Relaxed structures: Cu8Al

Films of Cu8Al were cut with (100) or (110) faces. Each has the bulk's composition, and bare surfaces. Indices refer to the conventional cell of the ordered crystal (I4/mmm). On the cubic axes of the simpler crystal in which Al and Cu aren't told apart, (100) is of the type {110} and (110) is of the type {100}. The in-plane lattice was held at the bulk's, and all atoms relaxed.

Cu8Al (I4/mmm), relaxed in r2SCAN+D3(BJ)-ATM:
{"group": "I4/mmm", "cell": {"a": 7.594, "c": 3.618}, "sites": [["Al", "2a", 0, 0, 0], ["Cu", "8h", 0.1677, 0.1677, 0.5], ["Cu", "8i", 0, 0.3345, 0]]}

The (100) surface of Cu8Al (I4/mmm), 7.6 Å film, relaxed in r2SCAN:
18
Lattice="3.6335 0 0 0 7.621 0 0 0 19.3535" pbc="T T F"
Cu 0 0 6.627
Cu 0 2.511 6.598
Cu 0 5.11 6.598
Cu 1.817 1.257 7.725
Al 1.817 3.811 7.692
Cu 1.817 6.364 7.725
Cu 0 0 9.081
Cu 0 2.532 9.087
Cu 0 5.089 9.087
Cu 1.817 1.279 10.266
Cu 1.817 3.811 10.272
Cu 1.817 6.342 10.266
Cu 0 2.553 11.629
Cu 0 5.068 11.629
Al 0 0 11.661
Cu 1.817 3.811 12.727
Cu 1.817 1.299 12.755
Cu 1.817 6.322 12.755

The (100) surface of Cu8Al (I4/mmm), 7.6 Å film, relaxed in PBEsol:
18
Lattice="3.6166 0 0 0 7.6014 0 0 0 19.3535" pbc="T T F"
Cu 0 0 6.632
Cu 0 2.503 6.602
Cu 0 5.099 6.602
Cu 1.808 1.253 7.733
Al 1.808 3.801 7.695
Cu 1.808 6.348 7.733
Cu 0 0 9.084
Cu 0 2.524 9.088
Cu 0 5.077 9.088
Cu 1.808 1.277 10.265
Cu 1.808 3.801 10.27
Cu 1.808 6.325 10.265
Cu 0 2.548 11.62
Cu 0 5.054 11.62
Al 0 0 11.659
Cu 1.808 3.801 12.722
Cu 1.808 1.298 12.752
Cu 1.808 6.303 12.752

The (100) surface of Cu8Al (I4/mmm), 7.6 Å film, relaxed in r2SCAN+D3(BJ)-ATM:
18
Lattice="3.6148 0 0 0 7.5972 0 0 0 19.3535" pbc="T T F"
Cu 0 0 6.63
Cu 0 2.503 6.6
Cu 0 5.094 6.6
Cu 1.807 1.253 7.733
Al 1.807 3.799 7.699
Cu 1.807 6.344 7.733
Cu 0 0 9.083
Cu 0 2.524 9.087
Cu 0 5.074 9.087
Cu 1.807 1.275 10.266
Cu 1.807 3.799 10.27
Cu 1.807 6.322 10.266
Cu 0 2.545 11.62
Cu 0 5.052 11.62
Al 0 0 11.654
Cu 1.807 3.799 12.724
Cu 1.807 1.295 12.754
Cu 1.807 6.302 12.754

The (110) surface of Cu8Al (I4/mmm), 10.8 Å film, relaxed in r2SCAN:
18
Lattice="3.6335 0 0 -1.8167 5.3889 0 0 0 21.9851" pbc="T T F"
Cu 0 0 6.538
Cu 1.817 1.806 6.55
Cu 0 3.583 6.55
Al 1.817 0 8.271
Cu 0 1.81 8.294
Cu 1.817 3.579 8.294
Cu 0 0 10.09
Cu 1.817 1.798 10.096
Cu 0 3.591 10.096
Cu 1.817 0 11.895
Cu 0 1.798 11.889
Cu 1.817 3.591 11.889
Al 0 0 13.714
Cu 1.817 1.81 13.692
Cu 0 3.579 13.692
Cu 1.817 0 15.447
Cu 0 1.806 15.436
Cu 1.817 3.583 15.436

The (110) surface of Cu8Al (I4/mmm), 10.8 Å film, relaxed in PBEsol:
18
Lattice="3.6166 0 0 -1.8083 5.375 0 0 0 21.9851" pbc="T T F"
Cu 0 0 6.543
Cu 1.808 1.802 6.557
Cu 0 3.573 6.557
Al 1.808 0 8.278
Cu 0 1.807 8.301
Cu 1.808 3.568 8.301
Cu 0 0 10.094
Cu 1.808 1.794 10.099
Cu 0 3.581 10.099
Cu 1.808 0 11.891
Cu 0 1.794 11.886
Cu 1.808 3.581 11.886
Al 0 0 13.707
Cu 1.808 1.807 13.684
Cu 0 3.568 13.684
Cu 1.808 0 15.442
Cu 0 1.802 15.428
Cu 1.808 3.573 15.428

The (110) surface of Cu8Al (I4/mmm), 10.8 Å film, relaxed in r2SCAN+D3(BJ)-ATM:
18
Lattice="3.6148 0 0 -1.8074 5.372 0 0 0 21.9851" pbc="T T F"
Cu 0 0 6.544
Cu 1.807 1.8 6.556
Cu 0 3.572 6.556
Al 1.807 0 8.279
Cu 0 1.804 8.303
Cu 1.807 3.568 8.303
Cu 0 0 10.093
Cu 1.807 1.792 10.1
Cu 0 3.58 10.1
Cu 1.807 0 11.892
Cu 0 1.792 11.885
Cu 1.807 3.58 11.885
Al 0 0 13.706
Cu 1.807 1.804 13.682
Cu 0 3.568 13.682
Cu 1.807 0 15.441
Cu 0 1.8 15.429
Cu 1.807 3.572 15.429
